Hexagonal YRu3AlP from first principles

YRu3AlP was built from YRu3AlBi (P-6m2; itself made from LaRu3Si2 by substitution) by replacing Bi by P.

Method
PBEsol: plane-wave DFT (our DFT code), gave the structure
HSEsol: hybrid DFT (our DFT code), at the PBEsol geometry
PET-OMat-S: machine-learned potential, relaxed for itself

Computing times, on virtual CPUs of a shared Intel Xeon server
Method | k-points | One run
PBEsol (our DFT code) | 7×7×9 | 58 s on 1 CPU
MGGAC (VASP) | 7×7×9 | not given
HSEsol (our DFT code) | 6×6×7 | 5.8 min on 2 CPUs
RPA@r2SCAN (VASP) | n/a | not given
PET-OMat-S | n/a | under 1 s on 1 CPU
PBEsol+DMFT (w2dynamics) | 14×10×10 | not given
One run is the wall time to compute the 6-atom cell from scratch, at fixed geometry with those k-points, plus any analysis of its bands, orbitals and charges, which differs between methods. The RPA's time for a cell covers about twenty starts of its program, on the primitive cell and several k-meshes, which count as one run. DMFT's k-points and times are for primitive cells, which can have fewer atoms, and one run covers its bands and all the iterations of its loop.

A machine-learned potential finds that this structure, once disturbed, distorts and gains at least 23 meV per atom. In a related crystal, the density of states at E_F still moved on a denser k-mesh. The formation energy's elemental references include orthorhombic P. HSEsol tends to make a metal's bands too wide and its moments too large, so a GGA is often nearer to measurement. HSEsol is HSE06's screened hybrid on PBEsol in place of PBE. The density of states is a broadened average over interpolated bands, and can be 20% or more from the value at the Fermi level itself.

Structure
The crystal is hexagonal (P-6m2). Its primitive cell in JSON:
{"lattice_angstrom": [[5.4982, 0.0, 0.0], [-2.7491, 4.7616, 0.0], [0.0, 0.0, 3.6351]], "species": ["Al", "Y", "Ru", "Ru", "Ru", "P"], "fractional": [[0.0, 0.0, 0.0], [0.6667, 0.3333, 0.0], [0.657, 0.8285, 0.5], [0.1715, 0.8285, 0.5], [0.1715, 0.343, 0.5], [0.3333, 0.6667, 0.0]]}

Stability
At 0 K, PET-OMat-S finds it unstable, with imaginary vibration in a supercell of 48 atoms (down to 92i cm⁻¹). The RPA's numerical error is about 5 meV per atom in a crystal with a clear gap and 15 in one without, or at times three times that, so it doesn't resolve smaller differences. In RPA@r2SCAN (VASP), at the PBEsol geometry and so with some strain energy, this crystal's formation energy from the elements is −0.533 eV/atom.

Properties
Formation energy (eV/atom): PBEsol gives −0.560, PET-OMat-S gives −0.540
Volume per atom (Å³): PBEsol gives 15.86, PET-OMat-S gives 16.39
Bulk modulus (GPa): PET-OMat-S gives 164
Density of states at E_F (states/eV per atom): PBEsol gives 0.89, HSEsol gives 0.65

It has no band gap in PBEsol, and the states at the Fermi level are mainly Ru d. It has none in HSEsol either. The hybrid HSE06 in our DFT code has no result, as it relaxes the crystal to another structure. Dynamical mean-field theory (PBEsol+DMFT in w2dynamics; U = 4.7 eV and J = 0.62 eV on Ru d; a static U of 2 eV on P p) describes the paramagnet at 600 K. Such results depend on U and J, and some true Mott insulators stay metals. The paramagnet is a Fermi liquid. It has a mass enhancement of 1.2 and no large unscreened d moment.